Relaxed structures: K2NbSnO6

One point defect at a time was put into K2NbSnO6: Nb vacancy; Sn vacancy; Nb-on-Sn antisite. The perfect cell has 40 atoms. Its lattice was held, and the atoms relaxed.

K2NbSnO6 (Fm-3m), relaxed in r2SCAN+rVV10:
{"group": "Fm-3m", "cell": {"a": 8.063}, "sites": [["K", "8c", 0.25, 0.25, 0.25], ["Nb", "4b", 0, 0, 0.5], ["O", "24e", 0, 0, 0.2546], ["Sn", "4a", 0, 0, 0]]}

A neutral Nb vacancy in K2NbSnO6 (Fm-3m), 40-atom cell, relaxed in r2SCAN:
{"group": "Pm-3m", "cell": {"a": 8.083}, "sites": [["K", "8g", 0.2592, 0.2592, 0.2592], ["Nb", "3d", 0, 0, 0.5], ["O", "6e", 0, 0, 0.2545], ["O", "6f", 0.2451, 0.5, 0.5], ["O", "12h", 0, 0.2437, 0.5], ["Sn", "1a", 0, 0, 0], ["Sn", "3c", 0, 0.5, 0.5]]}

A neutral Nb vacancy in K2NbSnO6 (Fm-3m), 40-atom cell, relaxed in PBEsol:
{"group": "Pm-3m", "cell": {"a": 8.077}, "sites": [["K", "8g", 0.2595, 0.2595, 0.2595], ["Nb", "3d", 0, 0, 0.5], ["O", "6e", 0, 0, 0.255], ["O", "6f", 0.2463, 0.5, 0.5], ["O", "12h", 0, 0.2431, 0.5], ["Sn", "1a", 0, 0, 0], ["Sn", "3c", 0, 0.5, 0.5]]}

A neutral Nb vacancy in K2NbSnO6 (Fm-3m), 40-atom cell, relaxed in r2SCAN+rVV10:
{"group": "Pm-3m", "cell": {"a": 8.063}, "sites": [["K", "8g", 0.2585, 0.2585, 0.2585], ["Nb", "3d", 0, 0, 0.5], ["O", "6e", 0, 0, 0.2545], ["O", "6f", 0.2463, 0.5, 0.5], ["O", "12h", 0, 0.2441, 0.5], ["Sn", "1a", 0, 0, 0], ["Sn", "3c", 0, 0.5, 0.5]]}

A neutral Sn vacancy in K2NbSnO6 (Fm-3m), 40-atom cell, relaxed in r2SCAN:
{"group": "R3m", "cell": {"a": 11.431, "c": 14.0}, "sites": [["K", "3a", 0, 0, 0.2434], ["K", "3a", 0, 0, 0.7356], ["K", "9b", 0.0027, 0.5014, 0.7493], ["K", "9b", 0.0083, 0.5041, 0.2486], ["Nb", "3a", 0, 0, 0.4956], ["Nb", "9b", 0.1758, 0.3516, 0.8227], ["O", "9b", 0.0417, 0.0833, 0.9224], ["O", "9b", 0.0819, 0.1637, 0.4167], ["O", "9b", 0.1643, 0.0822, 0.5802], ["O", "9b", 0.1739, 0.0869, 0.0818], ["O", "18c", 0.0007, 0.2435, 0.7584], ["O", "18c", 0.0811, 0.4055, 0.9195], ["Sn", "9b", 0.1676, 0.3351, 0.3342]]}

A neutral Sn vacancy in K2NbSnO6 (Fm-3m), 40-atom cell, relaxed in PBEsol:
{"group": "R3m", "cell": {"a": 11.422, "c": 13.989}, "sites": [["K", "3a", 0, 0, 0.2426], ["K", "3a", 0, 0, 0.7357], ["K", "9b", 0.0031, 0.5016, 0.7491], ["K", "9b", 0.0095, 0.5047, 0.2485], ["Nb", "3a", 0, 0, 0.4957], ["Nb", "9b", 0.1755, 0.3511, 0.823], ["O", "9b", 0.0419, 0.0838, 0.9222], ["O", "9b", 0.0817, 0.1634, 0.4168], ["O", "9b", 0.1639, 0.0819, 0.58], ["O", "9b", 0.174, 0.087, 0.0817], ["O", "18c", 0.0008, 0.2433, 0.7588], ["O", "18c", 0.0812, 0.4049, 0.9195], ["Sn", "9b", 0.1675, 0.3351, 0.3342]]}

A neutral Sn vacancy in K2NbSnO6 (Fm-3m), 40-atom cell, relaxed in r2SCAN+rVV10:
{"group": "R3m", "cell": {"a": 11.403, "c": 13.966}, "sites": [["K", "3a", 0, 0, 0.2429], ["K", "3a", 0, 0, 0.7361], ["K", "9b", 0.0037, 0.5018, 0.7491], ["K", "9b", 0.0071, 0.5036, 0.2489], ["Nb", "3a", 0, 0, 0.4959], ["Nb", "9b", 0.176, 0.3521, 0.8224], ["O", "9b", 0.0418, 0.0836, 0.922], ["O", "9b", 0.0819, 0.1638, 0.4167], ["O", "9b", 0.1645, 0.0822, 0.5803], ["O", "9b", 0.1731, 0.0865, 0.0813], ["O", "18c", 0.0007, 0.2434, 0.7586], ["O", "18c", 0.0811, 0.4054, 0.9197], ["Sn", "9b", 0.1676, 0.3352, 0.3344]]}

A neutral Nb-on-Sn antisite in K2NbSnO6 (Fm-3m), 40-atom cell, relaxed in r2SCAN:
{"group": "Pm-3m", "cell": {"a": 8.083}, "sites": [["K", "8g", 0.2504, 0.2504, 0.2504], ["Nb", "1a", 0, 0, 0], ["Nb", "1b", 0.5, 0.5, 0.5], ["Nb", "3d", 0, 0, 0.5], ["O", "6e", 0, 0, 0.2475], ["O", "6f", 0.2545, 0.5, 0.5], ["O", "12h", 0, 0.2438, 0.5], ["Sn", "3c", 0, 0.5, 0.5]]}

A neutral Nb-on-Sn antisite in K2NbSnO6 (Fm-3m), 40-atom cell, relaxed in PBEsol:
{"group": "Pm-3m", "cell": {"a": 8.077}, "sites": [["K", "8g", 0.2502, 0.2502, 0.2502], ["Nb", "1a", 0, 0, 0], ["Nb", "1b", 0.5, 0.5, 0.5], ["Nb", "3d", 0, 0, 0.5], ["O", "6e", 0, 0, 0.2474], ["O", "6f", 0.255, 0.5, 0.5], ["O", "12h", 0, 0.2432, 0.5], ["Sn", "3c", 0, 0.5, 0.5]]}

A neutral Nb-on-Sn antisite in K2NbSnO6 (Fm-3m), 40-atom cell, relaxed in r2SCAN+rVV10:
{"group": "Pm-3m", "cell": {"a": 8.063}, "sites": [["K", "8g", 0.2506, 0.2506, 0.2506], ["Nb", "1a", 0, 0, 0], ["Nb", "1b", 0.5, 0.5, 0.5], ["Nb", "3d", 0, 0, 0.5], ["O", "6e", 0, 0, 0.2475], ["O", "6f", 0.2543, 0.5, 0.5], ["O", "12h", 0, 0.2439, 0.5], ["Sn", "3c", 0, 0.5, 0.5]]}
